Relaxed structures: Te2Se

In Te2Se, one Te atom in 18 was replaced by P, Sb or I. All runs used one cell of 27 atoms, in which the atoms and the lattice relaxed.

Te2Se (P1), relaxed in PBE (GPAW):
27
Lattice="6.6667 -3.8524 -5.758 -6.7317 -4.2251 -5.5879 0.2914 7.9462 -5.5874" pbc="T T T"
Te 1.336 -0.146 -15.095
Te -0.417 0.865 -13.127
Se -0.391 -1.025 -11.289
Se 1.95 3.032 -11.289
Se -2.516 2.907 -11.232
Te -1.081 -4.16 -9.451
Te 3.385 -4.035 -9.508
Te 1.26 -0.103 -9.451
Te 5.726 0.022 -9.508
Te 3.601 3.954 -9.451
Te -3.206 -0.227 -9.394
Te -0.865 3.83 -9.394
Te -2.833 -3.148 -7.482
Te 1.633 -3.024 -7.539
Te -0.492 0.909 -7.482
Te 3.974 1.033 -7.539
Te 1.849 4.966 -7.482
Te -4.958 0.785 -7.426
Te -2.617 4.842 -7.425
Se 4 -0.857 -5.701
Se -4.932 -1.106 -5.588
Se -0.466 -0.982 -5.644
Se -2.591 2.951 -5.588
Se 1.875 3.075 -5.644
Se -0.25 7.008 -5.587
Te 1.185 -0.059 -3.807
Te -0.568 0.953 -1.838

P substituting for Te in Te2Se (P1), 1 in 18, relaxed in PBE (GPAW):
27
Lattice="6.7373 -3.7004 -5.7425 -6.8538 -4.173 -5.5682 0.373 7.6701 -5.5125" pbc="T T T"
P 1.306 -0.397 -14.953
Te -0.262 0.715 -13.194
Se 1.645 -4.973 -11.194
Se -0.336 -1.069 -11.234
Se 4.061 -1.035 -11.216
Se -2.473 2.718 -11.182
Se 2.021 2.845 -11.195
Se 6.705 3.026 -11.026
Te 3.266 -4.124 -9.475
Te -1.083 -3.997 -9.4
Te -3.275 -0.175 -9.407
Te 1.272 -0.113 -9.393
Te 5.747 -0.142 -9.443
Te 3.69 3.786 -9.404
Te -0.9 3.65 -9.314
Te -5.083 1.113 -7.71
Te 1.588 -2.895 -7.492
Te 4.056 1.032 -7.49
Te 1.961 4.85 -7.453
Te -2.874 -3.001 -7.437
Te -0.487 0.93 -7.432
Te -2.63 4.661 -7.35
Se -0.386 -0.976 -5.562
Se 4.12 -0.829 -5.611
Se 2.005 2.929 -5.627
Te 1.24 -0.02 -3.73
Te -0.488 0.961 -1.72

Sb substituting for Te in Te2Se (P1), 1 in 18, relaxed in PBE (GPAW):
27
Lattice="6.698 -3.7898 -5.7894 -6.78 -4.1097 -5.6697 0.2497 7.6791 -5.5778" pbc="T T T"
Sb 1.474 -0.133 -15.205
Te -0.47 0.876 -13.235
Se -0.273 -1.07 -11.433
Se 4.011 -1.054 -11.34
Se 1.934 2.842 -11.275
Se -2.651 2.812 -11.232
Se 1.609 -5.337 -11.077
Te -3.329 -0.243 -9.551
Te 5.693 -0.08 -9.568
Te 3.277 -4.176 -9.506
Te -1.157 -4.083 -9.505
Te 1.262 -0.144 -9.526
Te 3.617 3.788 -9.477
Te -0.967 3.696 -9.409
Te -5.051 0.985 -7.779
Te -2.954 -3.005 -7.568
Te 1.602 -2.968 -7.558
Te -0.531 0.857 -7.566
Te 4.003 0.993 -7.573
Te 1.832 4.833 -7.55
Te -2.658 4.703 -7.371
Se -0.45 -1.026 -5.702
Se 4.032 -0.901 -5.711
Se 1.838 2.911 -5.721
Se -0.168 6.813 -5.567
Te 1.178 -0.06 -3.869
Te -0.546 0.984 -1.88

I substituting for Te in Te2Se (P1), 1 in 18, relaxed in PBE (GPAW):
27
Lattice="6.58 -3.8064 -5.8825 -6.6407 -4.106 -5.7519 0.2297 7.7671 -5.7182" pbc="T T T"
I 1.147 -0.194 -15.287
Te -0.711 1.179 -13.187
Se -2.362 2.788 -11.633
Se -0.55 -0.794 -11.468
Se 1.943 2.986 -11.543
Te 3.372 -3.954 -9.774
Te -1.049 -4.046 -9.744
Te 3.579 3.859 -9.657
Te -3.201 -0.244 -9.589
Te 1.223 -0.046 -9.643
Te 5.726 -0.025 -9.649
Te -0.718 3.769 -9.589
Te -2.764 -2.987 -7.803
Te 1.65 -2.945 -7.751
Te 3.916 0.985 -7.706
Te 1.758 4.823 -7.687
Te -0.497 0.947 -7.634
Te -2.466 4.853 -7.58
Te -4.996 0.64 -7.541
Se -0.662 6.463 -6.102
Se -0.461 -0.995 -5.842
Se 3.931 -0.878 -5.841
Se 1.84 2.971 -5.768
Se -4.859 -1.202 -5.726
Se -2.517 2.977 -5.715
Te 1.144 -0.12 -3.956
Te -0.702 0.75 -1.972
